Relaxed structures: BiOCl

Hydrostatic pressure was applied to BiOCl. The atoms and the lattice relaxed at each pressure.

BiOCl (P4/nmm), relaxed in PBE+D3(BJ) (GPAW):
{"group": "P4/nmm", "origin": 2, "cell": {"a": 3.902, "c": 7.35}, "sites": [["Bi", "2c", 0.25, 0.25, 0.8272], ["Cl", "2c", 0.25, 0.25, 0.3535], ["O", "2a", 0.25, 0.75, 0]]}

BiOCl (P4/nmm), at 2 GPa, relaxed in PBE+D3(BJ) (GPAW):
{"group": "P4/nmm", "origin": 2, "cell": {"a": 3.884, "c": 7.171}, "sites": [["Bi", "2c", 0.25, 0.25, 0.8233], ["Cl", "2c", 0.25, 0.25, 0.3582], ["O", "2a", 0.25, 0.75, 0]]}

BiOCl (P4/nmm), at 4 GPa, relaxed in PBE+D3(BJ) (GPAW):
{"group": "P4/nmm", "origin": 2, "cell": {"a": 3.866, "c": 7.061}, "sites": [["Bi", "2c", 0.25, 0.25, 0.8208], ["Cl", "2c", 0.25, 0.25, 0.3606], ["O", "2a", 0.25, 0.75, 0]]}

BiOCl (P4/nmm), at 8 GPa, relaxed in PBE+D3(BJ) (GPAW):
{"group": "P4/nmm", "origin": 2, "cell": {"a": 3.829, "c": 6.913}, "sites": [["Bi", "2c", 0.25, 0.25, 0.8173], ["Cl", "2c", 0.25, 0.25, 0.3632], ["O", "2a", 0.25, 0.75, 0]]}
